Relaxed structures: CaZnOS

Films of CaZnOS with (11-20) faces were cut to different thicknesses. Each has the bulk's composition, and bare surfaces. The in-plane lattice was held at the bulk's, and all atoms relaxed.

CaZnOS (P63mc), relaxed in PBEsol:
{"group": "P6_3mc", "cell": {"a": 3.726, "c": 11.25}, "sites": [["Ca", "2b", "1/3", "2/3", 0.9998], ["O", "2a", 0, 0, 0.0604], ["S", "2b", "1/3", "2/3", 0.311], ["Zn", "2a", 0, 0, 0.2291]]}

The (11-20) surface of CaZnOS (P63mc), 3.7 Å film, relaxed in HSE06:
16
Lattice="11.4336 0 0 0 6.5037 0 0 0 14.8632" pbc="T T F"
S 7.785 0.925 6.343
S 2.068 5.579 6.343
O 10.636 3.02 6.734
O 4.919 3.483 6.734
Ca 0.164 1.111 6.786
Ca 5.881 5.393 6.786
Zn 8.853 2.812 7.044
Zn 3.136 3.691 7.044
Zn 3.136 0.44 7.819
Zn 8.853 6.064 7.819
O 4.919 0.231 8.13
Ca 5.881 2.141 8.077
Ca 0.164 4.363 8.077
O 10.636 6.272 8.13
S 2.068 2.327 8.521
S 7.785 4.177 8.521

The (11-20) surface of CaZnOS (P63mc), 3.7 Å film, relaxed in PBEsol:
16
Lattice="11.2496 0 0 0 6.4543 0 0 0 14.8632" pbc="T T F"
S 7.655 0.944 6.338
S 2.03 5.511 6.338
O 10.477 3.032 6.721
O 4.852 3.423 6.721
Ca 0.16 1.112 6.761
Ca 5.785 5.342 6.761
Zn 8.704 2.809 7.07
Zn 3.08 3.646 7.07
Zn 3.08 0.418 7.793
Zn 8.704 6.036 7.793
O 4.852 0.195 8.143
Ca 5.785 2.115 8.103
Ca 0.16 4.34 8.103
O 10.477 6.259 8.143
S 2.03 2.283 8.525
S 7.655 4.171 8.525

The (11-20) surface of CaZnOS (P63mc), 3.7 Å film, relaxed in r2SCAN:
16
Lattice="11.3338 0 0 0 6.4955 0 0 0 14.8632" pbc="T T F"
S 7.723 0.946 6.342
S 2.056 5.55 6.342
Ca 0.155 1.118 6.75
O 10.548 3.047 6.727
O 4.881 3.448 6.727
Ca 5.822 5.377 6.75
Zn 8.772 2.824 7.06
Zn 3.105 3.672 7.06
Zn 3.105 0.424 7.803
Zn 8.772 6.072 7.803
O 4.881 0.201 8.136
Ca 5.822 2.129 8.113
Ca 0.155 4.366 8.113
O 10.548 6.295 8.136
S 2.056 2.302 8.521
S 7.723 4.193 8.521

The (11-20) surface of CaZnOS (P63mc), 5.6 Å film, relaxed in HSE06:
24
Lattice="11.4336 0 0 0 6.5037 0 0 0 16.7265" pbc="T T F"
S 7.928 0.842 6.348
S 2.211 5.662 6.348
Ca 11.406 0.979 6.59
Ca 5.689 5.525 6.59
O 10.696 3.001 6.686
O 4.979 3.503 6.686
Zn 8.878 2.83 6.809
Zn 3.161 3.674 6.809
Zn 3.054 0.039 8.363
O 4.987 0.087 8.363
S 2.126 2.248 8.363
Ca 5.764 2.244 8.363
Ca 0.047 4.259 8.363
S 7.843 4.256 8.363
O 10.704 6.417 8.363
Zn 8.771 6.465 8.363
Zn 8.878 2.83 9.917
Zn 3.161 3.674 9.917
O 10.696 3.001 10.041
O 4.979 3.503 10.041
Ca 11.406 0.979 10.137
Ca 5.689 5.525 10.137
S 7.928 0.842 10.379
S 2.211 5.662 10.379

The (11-20) surface of CaZnOS (P63mc), 5.6 Å film, relaxed in PBEsol:
24
Lattice="11.2496 0 0 0 6.4543 0 0 0 16.7265" pbc="T T F"
S 7.813 0.849 6.357
S 2.188 5.606 6.357
Ca 11.192 0.978 6.583
Ca 5.568 5.477 6.583
O 10.539 3.012 6.69
O 4.915 3.443 6.69
Zn 8.731 2.822 6.866
Zn 3.106 3.632 6.866
Zn 2.99 0.013 8.363
O 4.921 0.072 8.363
S 2.072 2.194 8.363
Ca 5.702 2.207 8.363
Ca 0.077 4.248 8.363
S 7.697 4.26 8.363
Zn 8.615 6.441 8.363
O 10.546 6.382 8.363
Zn 8.731 2.822 9.86
Zn 3.106 3.632 9.86
O 10.539 3.012 10.037
O 4.915 3.443 10.037
Ca 11.192 0.978 10.144
Ca 5.568 5.477 10.144
S 7.813 0.849 10.37
S 2.188 5.606 10.37

The (11-20) surface of CaZnOS (P63mc), 5.6 Å film, relaxed in r2SCAN:
24
Lattice="11.3338 0 0 0 6.4955 0 0 0 16.7265" pbc="T T F"
S 7.868 0.862 6.355
S 2.201 5.633 6.355
Ca 11.289 0.989 6.574
Ca 5.622 5.507 6.574
O 10.608 3.027 6.685
O 4.941 3.468 6.685
Zn 8.798 2.843 6.842
Zn 3.131 3.653 6.842
Zn 3.019 0.021 8.363
O 4.948 0.067 8.363
S 2.101 2.219 8.363
Ca 5.735 2.217 8.363
Ca 0.068 4.278 8.363
S 7.767 4.277 8.363
O 10.615 6.428 8.363
Zn 8.686 6.475 8.363
Zn 8.798 2.843 9.885
Zn 3.131 3.653 9.885
O 10.608 3.027 10.041
O 4.941 3.468 10.041
Ca 11.289 0.989 10.153
Ca 5.622 5.507 10.153
S 7.868 0.862 10.371
S 2.201 5.633 10.371

The (11-20) surface of CaZnOS (P63mc), 7.5 Å film, relaxed in HSE06:
32
Lattice="11.4336 0 0 0 6.5037 0 0 0 18.5897" pbc="T T F"
S 7.825 0.932 6.344
S 2.108 5.572 6.344
Ca 0.097 1.052 6.664
O 10.69 3.016 6.71
O 4.974 3.488 6.71
Ca 5.814 5.451 6.664
Zn 8.879 2.842 6.868
Zn 3.162 3.662 6.868
Zn 3.087 0.014 8.23
Zn 8.803 6.489 8.23
Ca 5.728 2.171 8.298
Ca 0.011 4.333 8.298
O 4.985 0.01 8.376
S 2.15 2.208 8.359
S 7.867 4.295 8.359
O 10.702 6.493 8.376
S 7.867 1.044 10.23
O 10.702 3.242 10.213
O 4.985 3.262 10.213
S 2.15 5.46 10.23
Ca 0.011 1.081 10.292
Ca 5.728 5.423 10.292
Zn 8.803 3.237 10.36
Zn 3.087 3.266 10.36
Zn 3.162 0.41 11.721
Zn 8.879 6.094 11.721
O 4.974 0.236 11.88
Ca 5.814 2.2 11.926
Ca 0.097 4.304 11.926
O 10.69 6.268 11.88
S 2.108 2.32 12.246
S 7.825 4.183 12.246

The (11-20) surface of CaZnOS (P63mc), 7.5 Å film, relaxed in PBEsol:
32
Lattice="11.2496 0 0 0 6.4543 0 0 0 18.5897" pbc="T T F"
S 7.706 0.93 6.358
S 2.081 5.524 6.358
Ca 0.076 1.045 6.661
O 10.534 3.019 6.713
O 4.909 3.435 6.713
Ca 5.701 5.41 6.661
Zn 8.734 2.82 6.926
Zn 3.11 3.634 6.926
Zn 8.645 0.003 8.244
Zn 3.02 6.452 8.244
Ca 5.647 2.14 8.309
Ca 0.022 4.314 8.309
O 10.541 0.005 8.388
S 2.108 2.176 8.374
S 7.733 4.279 8.374
O 4.916 6.449 8.388
S 7.733 1.052 10.215
O 4.916 3.222 10.201
O 10.541 3.232 10.201
S 2.108 5.403 10.215
Ca 0.022 1.087 10.281
Zn 3.02 3.225 10.345
Zn 8.645 3.23 10.345
Ca 5.647 5.368 10.281
Zn 3.11 0.407 11.664
Zn 8.734 6.048 11.664
O 4.909 0.208 11.877
Ca 5.701 2.182 11.928
Ca 0.076 4.272 11.928
O 10.534 6.247 11.877
S 2.081 2.297 12.231
S 7.706 4.157 12.231

The (11-20) surface of CaZnOS (P63mc), 7.5 Å film, relaxed in r2SCAN:
32
Lattice="11.3338 0 0 0 6.4955 0 0 0 18.5897" pbc="T T F"
S 7.776 0.936 6.347
S 2.109 5.559 6.347
Ca 0.072 1.049 6.639
Ca 5.739 5.447 6.639
O 10.602 3.032 6.707
O 4.935 3.464 6.707
Zn 8.798 2.843 6.901
Zn 3.132 3.653 6.901
Zn 3.05 0.005 8.239
Zn 8.717 6.491 8.239
Ca 5.687 2.158 8.306
Ca 0.02 4.338 8.306
O 10.612 0.001 8.379
S 2.131 2.194 8.365
S 7.798 4.301 8.365
O 4.945 6.495 8.379
S 7.798 1.054 10.225
O 4.945 3.247 10.21
O 10.612 3.249 10.21
S 2.131 5.442 10.225
Ca 0.02 1.09 10.284
Ca 5.687 5.406 10.284
Zn 8.717 3.243 10.35
Zn 3.05 3.252 10.35
Zn 3.132 0.405 11.689
Zn 8.798 6.091 11.689
O 4.935 0.216 11.883
O 10.602 6.28 11.883
Ca 5.739 2.199 11.951
Ca 0.072 4.296 11.951
S 2.109 2.312 12.243
S 7.776 4.184 12.243

The (11-20) surface of CaZnOS (P63mc), 9.3 Å film, relaxed in HSE06:
40
Lattice="11.4336 0 0 0 6.5037 0 0 0 20.4529" pbc="T T F"
S 7.863 0.919 6.323
S 2.146 5.584 6.323
Ca 0.061 1.025 6.626
Ca 5.777 5.479 6.626
O 10.697 3.006 6.743
O 4.98 3.497 6.743
Zn 8.881 2.848 6.86
Zn 3.164 3.656 6.86
Zn 3.08 0.012 8.252
S 2.124 2.189 8.327
Ca 5.776 2.179 8.326
Ca 0.059 4.325 8.326
S 7.841 4.314 8.327
Zn 8.797 6.492 8.252
O 4.991 0.035 8.359
O 10.708 6.469 8.359
S 7.934 1.05 10.226
Ca 11.327 1.094 10.226
Zn 3.111 3.245 10.226
O 5.003 3.22 10.226
Zn 8.828 3.259 10.226
O 10.72 3.284 10.226
Ca 5.61 5.41 10.226
S 2.217 5.454 10.226
O 4.991 0.035 12.093
S 2.124 2.189 12.126
Ca 5.776 2.179 12.127
Ca 0.059 4.325 12.127
S 7.841 4.314 12.126
O 10.708 6.469 12.093
Zn 3.08 0.012 12.201
Zn 8.797 6.492 12.201
Zn 8.881 2.848 13.593
Zn 3.164 3.656 13.593
O 10.697 3.006 13.71
O 4.98 3.497 13.71
Ca 0.061 1.025 13.827
Ca 5.777 5.479 13.827
S 7.863 0.919 14.13
S 2.146 5.584 14.13

The (11-20) surface of CaZnOS (P63mc), 9.3 Å film, relaxed in PBEsol:
40
Lattice="11.2496 0 0 0 6.4543 0 0 0 20.4529" pbc="T T F"
S 7.749 0.917 6.347
S 2.124 5.537 6.347
Ca 0.032 1.015 6.627
Ca 5.657 5.44 6.627
O 10.541 3.008 6.755
O 4.916 3.446 6.755
Zn 8.734 2.829 6.932
Zn 3.109 3.625 6.932
Zn 3.018 0 8.27
Zn 8.643 0 8.27
Ca 5.7 2.15 8.342
Ca 0.075 4.304 8.342
O 4.925 0.027 8.373
S 2.076 2.154 8.351
S 7.7 4.3 8.351
O 10.55 6.427 8.373
S 7.811 1.05 10.226
Ca 11.14 1.1 10.226
Zn 3.047 3.206 10.226
O 4.934 3.176 10.226
Zn 8.672 3.248 10.226
O 10.559 3.278 10.226
S 2.186 5.405 10.226
Ca 5.515 5.354 10.226
O 4.925 0.027 12.08
S 2.076 2.154 12.102
Ca 5.7 2.15 12.111
Ca 0.075 4.304 12.111
S 7.7 4.3 12.102
O 10.55 6.427 12.08
Zn 3.018 0 12.183
Zn 8.643 0 12.183
Zn 8.734 2.829 13.521
Zn 3.109 3.625 13.521
O 10.541 3.008 13.698
O 4.916 3.446 13.698
Ca 0.032 1.015 13.826
Ca 5.657 5.44 13.826
S 7.749 0.917 14.106
S 2.124 5.537 14.106

The (11-20) surface of CaZnOS (P63mc), 9.3 Å film, relaxed in r2SCAN:
40
Lattice="11.3338 0 0 0 6.4955 0 0 0 20.4529" pbc="T T F"
S 7.814 0.924 6.331
S 2.147 5.571 6.331
Ca 0.033 1.021 6.603
Ca 5.7 5.474 6.603
O 10.608 3.022 6.741
O 4.941 3.474 6.741
Zn 8.798 2.851 6.897
Zn 3.131 3.645 6.897
Zn 3.046 0.006 8.262
S 2.102 2.174 8.336
Ca 5.736 2.166 8.331
Ca 0.069 4.33 8.331
S 7.768 4.321 8.336
Zn 8.713 6.489 8.262
O 4.953 0.028 8.362
O 10.62 6.468 8.362
S 7.872 1.056 10.226
Ca 11.233 1.103 10.226
Zn 3.075 3.23 10.226
O 4.962 3.203 10.226
Zn 8.742 3.265 10.226
O 10.629 3.293 10.226
S 2.205 5.439 10.226
Ca 5.566 5.393 10.226
O 4.953 0.028 12.091
S 2.102 2.174 12.117
Ca 5.736 2.166 12.122
Ca 0.069 4.33 12.122
S 7.768 4.321 12.117
O 10.62 6.468 12.091
Zn 3.046 0.006 12.191
Zn 8.713 6.489 12.191
Zn 8.798 2.851 13.556
Zn 3.131 3.645 13.556
O 10.608 3.022 13.712
O 4.941 3.474 13.712
Ca 0.033 1.021 13.85
Ca 5.7 5.474 13.85
S 7.814 0.924 14.122
S 2.147 5.571 14.122
